Tetragonal Hf3Fe2Ni from first principles

This crystal was built from Hf3Fe2Ni (P4/mmm) by rearranging the Fe and Ni atoms into a pattern of space group I4/mmm.

Method
Structure relaxed by r2SCAN in our DFT code. Also run on that structure: the hybrid HSE06 (our DFT code). Relaxed separately: PBEsol (our DFT code).

Computing times, on virtual CPUs of a shared AMD EPYC server
Method | k-points | One run
r2SCAN (our DFT code) | 8×8×8 | 2.8 min on 1 CPU
r2SCAN (GPAW) | 8×8×8 | not given
PBEsol (our DFT code) | 8×8×8 | 1.8 min on 1 CPU
r2SCAN (our DFT code, second run) | 8×8×8 | 62 s on 2 CPUs
HSE06 (our DFT code) | 8×8×8 | 93 s on 16 CPUs
One run is the wall time to compute the 12-atom cell from scratch, at fixed geometry with those k-points, plus any analysis of its bands, orbitals and charges, which differs between methods.

The properties listed below are for a state with no moment on Fe or Ni. HSE06 tends to make a metal's bands too wide and its moments too large, so a GGA is often nearer to measurement. The density of states is a broadened average over interpolated bands, and can be 20% or more from the value at the Fermi level itself.

Properties
Property | Method and value
Formation energy (eV/atom) | r2SCAN gives −0.182, PBEsol gives −0.354
Volume per atom (Å³) | r2SCAN gives 15.41, PBEsol gives 15.07
Bulk modulus (GPa) | PBEsol gives 180
Density of states within 0.4 eV of E_F (states/eV per atom) | r2SCAN gives 0.69, HSE06 gives 0.45, PBEsol gives 0.79
Shear modulus (GPa) | PBEsol gives 65
Debye temperature from elasticity (K) | PBEsol gives 304

It has no band gap in r2SCAN, and the states at the Fermi level are mainly Hf d, Fe d and Ni d. It has none in HSE06 either.

Stability
At 0 K, PBEsol finds no imaginary vibration at the zone centre. In r2SCAN another ordering, of space group P4/mmm, lies 6 meV/atom lower.

Structure
The crystal is tetragonal (I4/mmm). Its primitive cell in extended XYZ format, in Å:
12
Lattice="-3.1253 3.1253 0 -3.1253 -3.1253 0 3.1253 0 9.4639" pbc="T T T"
Fe -1.563 -1.563 1.564
Fe -1.563 1.563 1.564
Fe -1.563 -1.563 7.883
Fe -1.563 1.563 4.709
Ni -1.563 1.563 7.882
Ni -1.563 -1.563 4.71
Hf -3.125 0 9.457
Hf 0 0 9.457
Hf 0 0 3.134
Hf -3.125 0 3.134
Hf 0 0 6.296
Hf -3.125 0 6.296